Relaxed structures: MgCdGe

A uniaxial stress strained MgCdGe along [111]. Positive strain is tensile. The atoms and the rest of the lattice relaxed, so that the only stress is the imposed one.

MgCdGe (F-43m), relaxed in LDA (VASP):
{"group": "F-43m", "cell": {"a": 6.313}, "sites": [["Cd", "4d", 0.25, 0.25, 0.75], ["Ge", "4a", 0, 0, 0], ["Mg", "4c", 0.25, 0.25, 0.25]]}

MgCdGe (F-43m), relaxed in r2SCAN+D3(BJ)-ATM+SOC (our DFT code):
{"group": "F-43m", "cell": {"a": 6.381}, "sites": [["Cd", "4c", 0.25, 0.25, 0.25], ["Ge", "4a", 0, 0, 0], ["Mg", "4d", 0.25, 0.25, 0.75]]}

MgCdGe (F-43m), relaxed in MS0 (VASP):
{"group": "F-43m", "cell": {"a": 6.412}, "sites": [["Cd", "4d", 0.25, 0.25, 0.75], ["Ge", "4a", 0, 0, 0], ["Mg", "4c", 0.25, 0.25, 0.25]]}

MgCdGe (F-43m), relaxed in HISS (our DFT code):
{"group": "F-43m", "cell": {"a": 6.399}, "sites": [["Cd", "4d", 0.25, 0.25, 0.75], ["Ge", "4a", 0, 0, 0], ["Mg", "4c", 0.25, 0.25, 0.25]]}

MgCdGe (F-43m), relaxed in HSE06 (VASP):
{"group": "F-43m", "cell": {"a": 6.438}, "sites": [["Cd", "4d", 0.25, 0.25, 0.75], ["Ge", "4a", 0, 0, 0], ["Mg", "4c", 0.25, 0.25, 0.25]]}

MgCdGe (F-43m), +0.75% uniaxial strain along [111], relaxed in r2SCAN (our DFT code):
{"group": "R3m", "cell": {"a": 4.528, "c": 11.193}, "sites": [["Cd", "3a", 0, 0, 0.7504], ["Ge", "3a", 0, 0, 0], ["Mg", "3a", 0, 0, 0.2496]]}

MgCdGe (F-43m), +0.75% uniaxial strain along [111], relaxed in PBEsol (our DFT code):
{"group": "R3m", "cell": {"a": 4.506, "c": 11.146}, "sites": [["Cd", "3a", 0, 0, 0.2491], ["Ge", "3a", 0, 0, 0], ["Mg", "3a", 0, 0, 0.7509]]}

MgCdGe (F-43m), +0.75% uniaxial strain along [111], relaxed in LDA (VASP):
{"group": "R3m", "cell": {"a": 4.454, "c": 11.017}, "sites": [["Cd", "3a", 0, 0, 0.2491], ["Ge", "3a", 0, 0, 0], ["Mg", "3a", 0, 0, 0.7509]]}

MgCdGe (F-43m), +0.75% uniaxial strain along [111], relaxed in r2SCAN+D3(BJ)-ATM+SOC (our DFT code):
{"group": "R3m", "cell": {"a": 4.504, "c": 11.135}, "sites": [["Cd", "3a", 0, 0, 0.7505], ["Ge", "3a", 0, 0, 0], ["Mg", "3a", 0, 0, 0.2496]]}

MgCdGe (F-43m), +0.75% uniaxial strain along [111], relaxed in MS0 (VASP):
{"group": "R3m", "cell": {"a": 4.523, "c": 11.188}, "sites": [["Cd", "3a", 0, 0, 0.7508], ["Ge", "3a", 0, 0, 0], ["Mg", "3a", 0, 0, 0.2492]]}

MgCdGe (F-43m), +0.75% uniaxial strain along [111], relaxed in HISS (our DFT code) (doubtful: the result may have an error that comes from the set-up or the analysis):
{"group": "R3m", "cell": {"a": 4.522, "c": 11.167}, "sites": [["Cd", "3a", 0, 0, 0.25], ["Ge", "3a", 0, 0, 0], ["Mg", "3a", 0, 0, 0.75]]}

MgCdGe (F-43m), +0.75% uniaxial strain along [111], relaxed in HSE06 (VASP):
{"group": "R3m", "cell": {"a": 4.546, "c": 11.236}, "sites": [["Cd", "3a", 0, 0, 0.2497], ["Ge", "3a", 0, 0, 0.0001], ["Mg", "3a", 0, 0, 0.7503]]}

MgCdGe (F-43m), +1.5% uniaxial strain along [111], relaxed in r2SCAN (our DFT code):
{"group": "R3m", "cell": {"a": 4.52, "c": 11.276}, "sites": [["Cd", "3a", 0, 0, 0.7508], ["Ge", "3a", 0, 0, 0.9999], ["Mg", "3a", 0, 0, 0.2492]]}

MgCdGe (F-43m), +1.5% uniaxial strain along [111], relaxed in PBEsol (our DFT code):
{"group": "R3m", "cell": {"a": 4.498, "c": 11.229}, "sites": [["Cd", "3a", 0, 0, 0.7514], ["Ge", "3a", 0, 0, 0.0001], ["Mg", "3a", 0, 0, 0.2486]]}

MgCdGe (F-43m), +1.5% uniaxial strain along [111], relaxed in LDA (VASP):
{"group": "R3m", "cell": {"a": 4.446, "c": 11.099}, "sites": [["Cd", "3a", 0, 0, 0.7514], ["Ge", "3a", 0, 0, 0], ["Mg", "3a", 0, 0, 0.2486]]}

MgCdGe (F-43m), +1.5% uniaxial strain along [111], relaxed in r2SCAN+D3(BJ)-ATM+SOC (our DFT code):
{"group": "R3m", "cell": {"a": 4.497, "c": 11.217}, "sites": [["Cd", "3a", 0, 0, 0.7509], ["Ge", "3a", 0, 0, 0.9999], ["Mg", "3a", 0, 0, 0.2492]]}

MgCdGe (F-43m), +1.5% uniaxial strain along [111], relaxed in MS0 (VASP):
{"group": "R3m", "cell": {"a": 4.516, "c": 11.272}, "sites": [["Cd", "3a", 0, 0, 0.2486], ["Ge", "3a", 0, 0, 0.0001], ["Mg", "3a", 0, 0, 0.7514]]}

MgCdGe (F-43m), +1.5% uniaxial strain along [111], relaxed in HISS (our DFT code) (doubtful: the result may have an error that comes from the set-up or the analysis):
{"group": "R3m", "cell": {"a": 4.519, "c": 11.25}, "sites": [["Cd", "3a", 0, 0, 0.75], ["Ge", "3a", 0, 0, 0], ["Mg", "3a", 0, 0, 0.25]]}

MgCdGe (F-43m), +1.5% uniaxial strain along [111], relaxed in HSE06 (VASP):
{"group": "R3m", "cell": {"a": 4.54, "c": 11.32}, "sites": [["Cd", "3a", 0, 0, 0.2493], ["Ge", "3a", 0, 0, 0.0001], ["Mg", "3a", 0, 0, 0.7505]]}

MgCdGe (F-43m), +2.25% uniaxial strain along [111], relaxed in r2SCAN (our DFT code):
{"group": "R3m", "cell": {"a": 4.513, "c": 11.359}, "sites": [["Cd", "3a", 0, 0, 0.2489], ["Ge", "3a", 0, 0, 0.0001], ["Mg", "3a", 0, 0, 0.751]]}

MgCdGe (F-43m), +2.25% uniaxial strain along [111], relaxed in PBEsol (our DFT code):
{"group": "R3m", "cell": {"a": 4.491, "c": 11.312}, "sites": [["Cd", "3a", 0, 0, 0.248], ["Ge", "3a", 0, 0, 0.9999], ["Mg", "3a", 0, 0, 0.7521]]}

MgCdGe (F-43m), +2.25% uniaxial strain along [111], relaxed in LDA (VASP):
{"group": "R3m", "cell": {"a": 4.439, "c": 11.181}, "sites": [["Cd", "3a", 0, 0, 0.7519], ["Ge", "3a", 0, 0, 0], ["Mg", "3a", 0, 0, 0.248]]}

MgCdGe (F-43m), +2.25% uniaxial strain along [111], relaxed in r2SCAN+D3(BJ)-ATM+SOC (our DFT code):
{"group": "R3m", "cell": {"a": 4.49, "c": 11.3}, "sites": [["Cd", "3a", 0, 0, 0.2488], ["Ge", "3a", 0, 0, 0.0001], ["Mg", "3a", 0, 0, 0.7511]]}

MgCdGe (F-43m), +2.25% uniaxial strain along [111], relaxed in MS0 (VASP):
{"group": "R3m", "cell": {"a": 4.51, "c": 11.355}, "sites": [["Cd", "3a", 0, 0, 0.752], ["Ge", "3a", 0, 0, 0.9999], ["Mg", "3a", 0, 0, 0.2481]]}

MgCdGe (F-43m), +2.25% uniaxial strain along [111], relaxed in HISS (our DFT code) (doubtful: the result may have an error that comes from the set-up or the analysis):
{"group": "R3m", "cell": {"a": 4.516, "c": 11.333}, "sites": [["Cd", "3a", 0, 0, 0.75], ["Ge", "3a", 0, 0, 0], ["Mg", "3a", 0, 0, 0.25]]}

MgCdGe (F-43m), +2.25% uniaxial strain along [111], relaxed in HSE06 (VASP):
{"group": "R3m", "cell": {"a": 4.533, "c": 11.403}, "sites": [["Cd", "3a", 0, 0, 0.751], ["Ge", "3a", 0, 0, 0.9998], ["Mg", "3a", 0, 0, 0.2493]]}

MgCdGe (F-43m), +2.25% uniaxial strain along [111], other dimensions held, relaxed in r2SCAN (our DFT code):
{"group": "R3m", "cell": {"a": 4.535, "c": 11.359}, "sites": [["Cd", "3a", 0, 0, 0.7509], ["Ge", "3a", 0, 0, 0.9999], ["Mg", "3a", 0, 0, 0.2492]]}

MgCdGe (F-43m), +2.25% uniaxial strain along [111], other dimensions held, relaxed in PBEsol (our DFT code):
{"group": "R3m", "cell": {"a": 4.517, "c": 11.312}, "sites": [["Cd", "3a", 0, 0, 0.7518], ["Ge", "3a", 0, 0, 0], ["Mg", "3a", 0, 0, 0.2482]]}

MgCdGe (F-43m), +2.25% uniaxial strain along [111], other dimensions held, relaxed in LDA (VASP):
{"group": "R3m", "cell": {"a": 4.464, "c": 11.181}, "sites": [["Cd", "3a", 0, 0, 0.7517], ["Ge", "3a", 0, 0, 0], ["Mg", "3a", 0, 0, 0.2483]]}

MgCdGe (F-43m), +2.25% uniaxial strain along [111], other dimensions held, relaxed in r2SCAN+D3(BJ)-ATM+SOC (our DFT code):
{"group": "R3m", "cell": {"a": 4.512, "c": 11.3}, "sites": [["Cd", "3a", 0, 0, 0.2491], ["Ge", "3a", 0, 0, 0.0001], ["Mg", "3a", 0, 0, 0.7509]]}

MgCdGe (F-43m), +2.25% uniaxial strain along [111], other dimensions held, relaxed in MS0 (VASP):
{"group": "R3m", "cell": {"a": 4.534, "c": 11.355}, "sites": [["Cd", "3a", 0, 0, 0.2483], ["Ge", "3a", 0, 0, 0], ["Mg", "3a", 0, 0, 0.7517]]}

MgCdGe (F-43m), +2.25% uniaxial strain along [111], other dimensions held, relaxed in HISS (our DFT code) (doubtful: the result may have an error that comes from the set-up or the analysis):
{"group": "R3m", "cell": {"a": 4.525, "c": 11.333}, "sites": [["Cd", "3a", 0, 0, 0.25], ["Ge", "3a", 0, 0, 0], ["Mg", "3a", 0, 0, 0.75]]}

MgCdGe (F-43m), +2.25% uniaxial strain along [111], other dimensions held, relaxed in HSE06 (VASP):
{"group": "R3m", "cell": {"a": 4.553, "c": 11.403}, "sites": [["Cd", "3a", 0, 0, 0.7507], ["Ge", "3a", 0, 0, 0.9999], ["Mg", "3a", 0, 0, 0.2494]]}
